Relaxed structures: KCuO

One point defect at a time was put into KCuO: Cu vacancy; Cu interstitial. The perfect cell has 36 atoms. Its lattice was held, and the atoms relaxed.

A neutral Cu vacancy in KCuO (I4/mmm), 36-atom cell, spin-polarized, relaxed in PBEsol (Quantum ESPRESSO):
{"group": "Fmm2", "cell": {"a": 12.959, "b": 16.322, "c": 12.959}, "sites": [["Cu", "4a", 0, 0, 0.2903], ["Cu", "8c", 0, 0.1677, 0.805], ["Cu", "8c", 0, 0.1708, 0.5265], ["Cu", "8d", 0.1417, 0, 0.1631], ["Cu", "16e", 0.1397, 0.168, 0.6662], ["K", "8d", 0.1433, 0, 0.513], ["K", "8d", 0.1544, 0, 0.8309], ["K", "16e", 0.154, 0.1623, 0.0133], ["K", "16e", 0.1559, 0.167, 0.3223], ["O", "8d", 0.1388, 0, 0.3039], ["O", "8d", 0.1616, 0, 0.0302], ["O", "16e", 0.1398, 0.1695, 0.5261], ["O", "16e", 0.1399, 0.1664, 0.8063]]}

A neutral Cu interstitial in KCuO (I4/mmm), 36-atom cell, spin-polarized, relaxed in PBEsol (Quantum ESPRESSO):
{"group": "I4mm", "cell": {"a": 9.164, "c": 16.322}, "sites": [["Cu", "2a", 0, 0, 0.2666], ["Cu", "8c", 0.1396, 0.1396, 0.8338], ["Cu", "8c", 0.1397, 0.1397, 0.5018], ["Cu", "8c", 0.1411, 0.1411, 0.1682], ["K", "8d", 0, 0.3086, 0.6675], ["K", "8d", 0, 0.309, 0.0001], ["K", "8d", 0, 0.3145, 0.3366], ["O", "8d", 0, 0.28, 0.8339], ["O", "8d", 0, 0.2808, 0.5022], ["O", "8d", 0, 0.2816, 0.1653]]}
